Relaxed structures: TaTiW2

In TaTiW2, every Ti atom was replaced by V or Mo. Each began in the structure of TaTiW2, and the atoms and the lattice relaxed within its symmetry.

TaTiW2 (Pmmm), relaxed in optB88-vdW (VASP):
{"group": "Pmmm", "cell": {"a": 3.192, "b": 4.513, "c": 4.586}, "sites": [["Ta", "1f", 0.5, 0.5, 0], ["Ti", "1g", 0, 0.5, 0.5], ["W", "1a", 0, 0, 0], ["W", "1d", 0.5, 0, 0.5]]}

TaTiW2 (Pmmm), relaxed in SCAN (GPAW):
{"group": "Pmmm", "cell": {"a": 3.18, "b": 4.407, "c": 4.585}, "sites": [["Ta", "1f", 0.5, 0.5, 0], ["Ti", "1g", 0, 0.5, 0.5], ["W", "1a", 0, 0, 0], ["W", "1d", 0.5, 0, 0.5]]}

TaTiW2 (Pmmm), relaxed in vdW-DF (SIESTA):
{"group": "Pmmm", "cell": {"a": 3.229, "b": 4.561, "c": 4.632}, "sites": [["Ta", "1f", 0.5, 0.5, 0], ["Ti", "1g", 0, 0.5, 0.5], ["W", "1a", 0, 0, 0], ["W", "1d", 0.5, 0, 0.5]]}

TaVW2 (Pmmm), relaxed in optB88-vdW (VASP):
{"group": "Pmmm", "cell": {"a": 3.17, "b": 4.477, "c": 4.479}, "sites": [["Ta", "1f", 0.5, 0.5, 0], ["V", "1g", 0, 0.5, 0.5], ["W", "1a", 0, 0, 0], ["W", "1d", 0.5, 0, 0.5]]}

TaVW2 (Pmmm), relaxed in SCAN (GPAW):
{"group": "Pmmm", "cell": {"a": 3.145, "b": 4.429, "c": 4.433}, "sites": [["Ta", "1d", 0.5, 0, 0.5], ["V", "1g", 0, 0.5, 0.5], ["W", "1a", 0, 0, 0], ["W", "1f", 0.5, 0.5, 0]]}

TaVW2 (Pmmm), relaxed in vdW-DF (SIESTA):
{"group": "Pmmm", "cell": {"a": 3.203, "b": 4.521, "c": 4.53}, "sites": [["Ta", "1f", 0.5, 0.5, 0], ["V", "1g", 0, 0.5, 0.5], ["W", "1a", 0, 0, 0], ["W", "1d", 0.5, 0, 0.5]]}

TaMoW2 (Pmmm), relaxed in optB88-vdW (VASP):
{"group": "Pmmm", "cell": {"a": 3.207, "b": 4.517, "c": 4.549}, "sites": [["Mo", "1g", 0, 0.5, 0.5], ["Ta", "1d", 0.5, 0, 0.5], ["W", "1a", 0, 0, 0], ["W", "1f", 0.5, 0.5, 0]]}

TaMoW2 (Pmmm), relaxed in SCAN (GPAW):
{"group": "Pmmm", "cell": {"a": 3.176, "b": 4.465, "c": 4.507}, "sites": [["Mo", "1g", 0, 0.5, 0.5], ["Ta", "1d", 0.5, 0, 0.5], ["W", "1a", 0, 0, 0], ["W", "1f", 0.5, 0.5, 0]]}

TaMoW2 (Pmmm), relaxed in vdW-DF (SIESTA):
{"group": "Pmmm", "cell": {"a": 3.236, "b": 4.557, "c": 4.589}, "sites": [["Mo", "1g", 0, 0.5, 0.5], ["Ta", "1d", 0.5, 0, 0.5], ["W", "1a", 0, 0, 0], ["W", "1f", 0.5, 0.5, 0]]}

TaVW2 (Pmmm), held on the lattice of TaTiW2, relaxed in r2SCAN (VASP):
{"group": "Pmmm", "cell": {"a": 3.188, "b": 4.51, "c": 4.576}, "sites": [["Ta", "1f", 0.5, 0.5, 0], ["V", "1g", 0, 0.5, 0.5], ["W", "1a", 0, 0, 0], ["W", "1d", 0.5, 0, 0.5]]}

TaVW2 (Pmmm), held on the lattice of TaTiW2, relaxed in PBEsol (ABINIT):
{"group": "Pmmm", "cell": {"a": 3.16, "b": 4.484, "c": 4.536}, "sites": [["Ta", "1f", 0.5, 0.5, 0], ["V", "1g", 0, 0.5, 0.5], ["W", "1a", 0, 0, 0], ["W", "1d", 0.5, 0, 0.5]]}

TaVW2 (Pmmm), held on the lattice of TaTiW2, relaxed in optB88-vdW (VASP):
{"group": "Pmmm", "cell": {"a": 3.192, "b": 4.513, "c": 4.586}, "sites": [["Ta", "1f", 0.5, 0.5, 0], ["V", "1g", 0, 0.5, 0.5], ["W", "1a", 0, 0, 0], ["W", "1d", 0.5, 0, 0.5]]}

TaVW2 (Pmmm), held on the lattice of TaTiW2, relaxed in SCAN (GPAW):
{"group": "Pmmm", "cell": {"a": 3.18, "b": 4.407, "c": 4.585}, "sites": [["Ta", "1f", 0.5, 0.5, 0], ["V", "1g", 0, 0.5, 0.5], ["W", "1a", 0, 0, 0], ["W", "1d", 0.5, 0, 0.5]]}

TaVW2 (Pmmm), held on the lattice of TaTiW2, relaxed in vdW-DF (SIESTA):
{"group": "Pmmm", "cell": {"a": 3.229, "b": 4.561, "c": 4.632}, "sites": [["Ta", "1f", 0.5, 0.5, 0], ["V", "1g", 0, 0.5, 0.5], ["W", "1a", 0, 0, 0], ["W", "1d", 0.5, 0, 0.5]]}
